Relaxed structures: AuSbS2

In AuSbS2, every Au atom was replaced by Cu or Hg. Each began in the structure of AuSbS2, and the atoms and the lattice relaxed within its symmetry.

AuSbS2 (R-3m), unstable to distortion according to a learned potential, relaxed in PBE (VASP):
{"group": "R-3m", "cell": {"a": 3.978, "c": 18.341}, "sites": [["Au", "3b", 0, 0, 0.5], ["S", "6c", 0, 0, 0.2464], ["Sb", "3a", 0, 0, 0]]}

CuSbS2 (R-3m), unstable to distortion according to a learned potential, relaxed in PBE (VASP):
{"group": "R-3m", "cell": {"a": 3.844, "c": 17.93}, "sites": [["Cu", "3b", 0, 0, 0.5], ["S", "6c", 0, 0, 0.24], ["Sb", "3a", 0, 0, 0]]}

HgSbS2 (R-3m), held on the lattice of AuSbS2, relaxed in PBE (VASP):
{"group": "R-3m", "cell": {"a": 3.978, "c": 18.341}, "sites": [["Hg", "3b", 0, 0, 0.5], ["S", "6c", 0, 0, 0.2537], ["Sb", "3a", 0, 0, 0]]}
